Relaxed structures: CuZr

A uniaxial stress strained CuZr along [100]. Positive strain is tensile. The atoms and the rest of the lattice relaxed, so that the only stress is the imposed one.

CuZr (Cm), +0.8% uniaxial strain along [100], relaxed in PBEsol:
{"group": "Cm", "cell": {"a": 6.479, "b": 8.147, "c": 5.284, "beta": 104.19}, "sites": [["Cu", "2a", 0.2172, 0.5, 0.449], ["Cu", "2a", 0.303, 0, 0.4348], ["Cu", "4b", 0.1964, 0.2497, 0.152], ["Zr", "2a", 0.4073, 0.5, 0.0058], ["Zr", "2a", 0.4098, 0, 0.9775], ["Zr", "4b", 0.0467, 0.2222, 0.5922]]}

CuZr (Cm), +1.6% uniaxial strain along [100], relaxed in PBEsol:
{"group": "Cm", "cell": {"a": 6.531, "b": 8.134, "c": 5.256, "beta": 103.97}, "sites": [["Cu", "2a", 0.2163, 0.5, 0.4505], ["Cu", "2a", 0.3033, 0, 0.4354], ["Cu", "4b", 0.1968, 0.2496, 0.1511], ["Zr", "2a", 0.4077, 0.5, 0.0072], ["Zr", "2a", 0.4106, 0, 0.9774], ["Zr", "4b", 0.046, 0.2216, 0.5914]]}

CuZr (Cm), +2.4% uniaxial strain along [100], relaxed in PBEsol:
{"group": "Cm", "cell": {"a": 6.583, "b": 8.115, "c": 5.234, "beta": 103.84}, "sites": [["Cu", "2a", 0.2156, 0.5, 0.4518], ["Cu", "2a", 0.3038, 0, 0.436], ["Cu", "4b", 0.1969, 0.2495, 0.1503], ["Zr", "2a", 0.4078, 0.5, 0.0083], ["Zr", "2a", 0.4111, 0, 0.9773], ["Zr", "4b", 0.0456, 0.221, 0.5908]]}

CuZr (Cm), +2.4% uniaxial strain along [100], other dimensions held, relaxed in PBEsol:
{"group": "Cm", "cell": {"a": 6.582, "b": 8.158, "c": 5.327, "beta": 104.97}, "sites": [["Cu", "2a", 0.2184, 0.5, 0.4483], ["Cu", "2a", 0.3041, 0, 0.4369], ["Cu", "4b", 0.1955, 0.2495, 0.1519], ["Zr", "2a", 0.406, 0.5, 0.0046], ["Zr", "2a", 0.4087, 0, 0.9803], ["Zr", "4b", 0.0476, 0.2221, 0.5908]]}
